Relaxed structures: InGaO3

In InGaO3, every In atom was replaced by Al, Sc or Gd. Each began in the structure of InGaO3, and the atoms and the lattice relaxed within its symmetry.

ScGaO3 (R3c), held on the lattice of InGaO3, relaxed in PBEsol (VASP):
{"group": "R3c", "cell": {"a": 5.267, "c": 13.811}, "sites": [["Ga", "6a", 0, 0, 0.1437], ["O", "18b", 0.0223, 0.3783, 0.9161], ["Sc", "6a", 0, 0, 0.3581]]}
